Computed properties of Bi2Se2IBr (Pmn21)

This crystal was derived from BiSeI (Pnma) by replacing 50% of the I by Br in an ordered pattern.

We optimised the atoms and lattice with plane-wave r2SCAN in VASP, keeping the symmetry. We then ran the hybrid HSE06 (VASP) on the result. For comparison we relaxed it with PBEsol (VASP).

Computing times, on virtual CPUs of a shared AMD EPYC server
Method | k-points | One run
r2SCAN (VASP) | 3×6×2 | not given
r2SCAN (GPAW) | 3×6×2 | 8.5 min on 8 CPUs
PBEsol (VASP) | 3×6×2 | not given
MS2 (VASP) | 3×6×2 | not given
HSE06 (VASP) | 2×3×1 | not given
One run is the wall time to compute the 12-atom cell from scratch, at fixed geometry with those k-points, plus any analysis of its bands, orbitals and charges, which differs between methods.

A machine-learned potential finds that this structure, once disturbed, distorts and gains at least 19 meV per atom. Spin-orbit coupling is left out of the properties listed below, though the crystal holds Bi and I. The formation energy's elemental references include the Br2 molecule and the I2 molecule.

The crystal is orthorhombic, Pmn21 (No. 31), with a = 4.201 Å, b = 8.772 Å, c = 10.864 Å. Its sites are Se 2a (0, 0.430, 0.4553), 2a (0, 0.917, 0.0393); Br 2a (0, 0.726, 0.6921); I 2a (0, 0.226, 0.8200); Bi 2a (0, 0.627, 0.1284), 2a (0, 0.141, 0.3650).

At 0 K, the machine-learned potential PET-OMAD-S finds no imaginary vibration in a supercell of 24 atoms.

Property | Method and value
Band gap (eV) | r2SCAN gives 1.81, HSE06 gives 2.21, PBEsol gives 1.32
Formation energy (eV/atom) | r2SCAN gives −0.620, PBEsol gives −0.563
Volume per atom (Å³) | r2SCAN gives 33.37, PBEsol gives 30.72
Harmonic-mean electron mass (m_e) | r2SCAN gives 0.345, PBEsol gives 0.269
Harmonic-mean hole mass (m_e) | r2SCAN gives 1.03, PBEsol gives 0.71

In r2SCAN the gap is indirect; the valence edge is mainly Se p and I p; the conduction edge is mainly Bi p. MS2 in the program VASP disagrees on the harmonic-mean hole mass, giving 1.80 m_e.